Relaxed structures: Nb3Al5

In Nb3Al5, every Nb atom was replaced by Ta or W. Each began in the structure of Nb3Al5, and the atoms and the lattice relaxed within its symmetry.

W3Al5 (Pmmm), held on the lattice of Nb3Al5, relaxed in r2SCAN:
{"group": "Pmmm", "cell": {"a": 3.867, "b": 4.037, "c": 8.324}, "sites": [["Al", "1a", 0, 0, 0], ["Al", "1c", 0, 0, 0.5], ["Al", "1h", 0.5, 0.5, 0.5], ["Al", "2s", 0.5, 0, 0.2405], ["W", "1f", 0.5, 0.5, 0], ["W", "2r", 0, 0.5, 0.2546]]}

W3Al5 (Pmmm), held on the lattice of Nb3Al5, relaxed in PBEsol:
{"group": "Pmmm", "cell": {"a": 3.836, "b": 4.033, "c": 8.302}, "sites": [["Al", "1a", 0, 0, 0], ["Al", "1c", 0, 0, 0.5], ["Al", "1h", 0.5, 0.5, 0.5], ["Al", "2s", 0.5, 0, 0.2399], ["W", "1f", 0.5, 0.5, 0], ["W", "2r", 0, 0.5, 0.2525]]}
